Crystal record: Zr10CrW (P-1)

Zr10CrW was built from Zr5Mo (C2/m) by replacing 50% of the Mo by W in an ordered pattern, then replacing Mo by Cr.

Structure relaxed by r2SCAN in our DFT code. Also run on that structure: the hybrid HSE06 (our DFT code). Relaxed separately: PBEsol (our DFT code).

Computing times, on virtual CPUs of a shared AMD EPYC server
Method | k-points | One run
r2SCAN (our DFT code) | 7×6×5 | 2 min on 2 CPUs
r2SCAN (VASP) | 7×6×5 | not given
PBEsol (our DFT code) | 7×6×5 | 2.4 min on 1 CPU
r2SCAN (our DFT code, second run) | 7×6×5 | 75 s on 2 CPUs
HSE06 (our DFT code) | 7×6×5 | 2.7 min on 12 CPUs
HSE12s (our DFT code) | 7×6×5 | 2.5 min on 12 CPUs
One run is the wall time to compute the 12-atom cell from scratch, at fixed geometry with those k-points, plus any analysis of its bands, orbitals and charges, which differs between methods.

The properties listed below are for a state with no moment on Cr. HSE06 tends to make a metal's bands too wide and its moments too large, so a GGA is often nearer to measurement. The density of states is a broadened average over interpolated bands, and can be 20% or more from the value at the Fermi level itself.

Property | Method and value
Formation energy (eV/atom) | r2SCAN gives 0.126, PBEsol gives 0.080
Volume per atom (Å³) | r2SCAN gives 21.55, PBEsol gives 20.57
Bulk modulus (GPa) | PBEsol gives 104
Density of states within 0.4 eV of E_F (states/eV per atom) | r2SCAN gives 1.27, HSE06 gives 0.98, PBEsol gives 1.36
Shear modulus (GPa) | PBEsol gives 37
Debye temperature from elasticity (K) | PBEsol gives 266

It has no band gap in r2SCAN, and the states at the Fermi level are mainly Zr d. It has none in HSE06 or HSE12s either.

At 0 K, PBEsol finds a vibration that is very soft or unstable. In r2SCAN it is unstable against its elements.

The crystal is triclinic (P-1). Its primitive cell in POSCAR format:
Zr10CrW
1.0
5.5347 1.6946 -0.0284
-0.0022 6.7856 0
3.0164 -1.6974 6.869
Zr W Cr
10 1 1
Direct
0.997 0.0052 0.0069
0.003 0.4948 0.9931
0.4774 0.9258 0.1923
0.4772 0.4337 0.1955
0.5228 0.0663 0.8046
0.5226 0.5742 0.8077
0.0706 0.1338 0.6375
0.0743 0.6503 0.6421
0.9257 0.8497 0.3579
0.9294 0.3662 0.3625
0.5 0.25 0.5
0.5 0.75 0.5